Orthorhombic MnRhIr6 from first principles

This crystal was modelled from CrRhNi6 (Fmmm) by replacing Cr by Mn, then replacing Ni by Ir.

PBEsol: plane-wave DFT (VASP), gave the structure
MACE-MPA-0: machine-learned potential, relaxed for itself
r2SCAN: meta-GGA DFT (VASP), at the PBEsol geometry
GAM: plane-wave DFT (VASP), at the PBEsol geometry

Computing times, on virtual CPUs of a shared Intel Xeon server
Method | k-points | One run
PBEsol (VASP) | 10×10×10 | not given
GAM (VASP) | 10×10×10 | not given
r2SCAN (VASP) | 10×10×10 | not given
MACE-MPA-0 | n/a | under 1 s on 1 CPU
PBEsol+DMFT (w2dynamics) | 8×8×8 | 13 min on 8 CPUs
One run is the wall time to compute the 8-atom cell from scratch, at fixed geometry with those k-points, plus any analysis of its bands, orbitals and charges, which differs between methods. DMFT's k-points and times are for primitive cells, which can have fewer atoms, and one run covers its bands and all the iterations of its loop.

The formation energy's elemental references include antiferromagnetic fcc Mn. GAM is a nonseparable gradient functional of the Minnesota family, made for molecules, including those with transition metals. The density of states is a broadened average over interpolated bands, and can be 20% or more from the value at the Fermi level itself. The spins were started parallel, and another order may lie lower.

Property | Method and value
Formation energy (eV/atom) | PBEsol gives −0.065, MACE-MPA-0 gives −0.071
Spin moment per atom (μB) | PBEsol gives 0.24, r2SCAN gives 0.37, GAM gives 0.37
Volume per atom (Å³) | PBEsol gives 13.70, MACE-MPA-0 gives 14.19
Bulk modulus (GPa) | MACE-MPA-0 gives 337
Density of states at E_F (states/eV per atom) | PBEsol gives 1.02, r2SCAN gives 0.91, GAM gives 1.04

It has no band gap in PBEsol, and the states at the Fermi level are mainly Ir d. Dynamical mean-field theory (PBEsol+DMFT in w2dynamics; U = 6 eV and J = 0.76 eV on Mn d; U = 4.5 eV and J = 0.67 eV on Rh d) describes the paramagnet at 600 K. Such results depend on U and J. The paramagnet is a bad metal, in which d electrons of Mn scatter too strongly to form quasiparticles, so it has no mass enhancement. It has unscreened d moments of up to 2.3 μB.

At 0 K, MACE-MPA-0 finds no imaginary vibration in a supercell of 64 atoms.

The crystal is orthorhombic, Fmmm (No. 69), with a = 5.380 Å, b = 7.594 Å, c = 10.734 Å. Its sites are Mn 4a (0, 0, 0); Ir 8i (0, 0, 0.2475), 16j (1/4, 1/4, 0.1235); Rh 4b (0, 0, 1/2).